Relaxed structures: WMo2ReS8

In WMo2ReS8, every W atom was replaced by Ti or Ta. Each began in the structure of WMo2ReS8, and the atoms and the lattice relaxed within its symmetry.

TiMo2ReS8 (Imm2), relaxed in optB88-vdW (CP2K):
{"group": "Imm2", "cell": {"a": 3.2, "b": 24.491, "c": 5.583}, "sites": [["Mo", "4d", 0, 0.25, 0.334], ["Re", "2b", 0, 0.5, 0.662], ["S", "4d", 0, 0.062, 0.3284], ["S", "4d", 0, 0.1862, 0.6669], ["S", "4d", 0, 0.3139, 0.6669], ["S", "4d", 0, 0.4367, 0.3354], ["Ti", "2a", 0, 0, 0.6749]]}

TaMo2ReS8 (Imm2), relaxed in optB88-vdW (CP2K):
{"group": "Imm2", "cell": {"a": 3.204, "b": 24.821, "c": 5.548}, "sites": [["Mo", "4d", 0, 0.2501, 0.3341], ["Re", "2b", 0, 0.5, 0.6642], ["S", "4d", 0, 0.063, 0.3272], ["S", "4d", 0, 0.1868, 0.6669], ["S", "4d", 0, 0.3131, 0.6679], ["S", "4d", 0, 0.4357, 0.3393], ["Ta", "2a", 0, 0, 0.665]]}
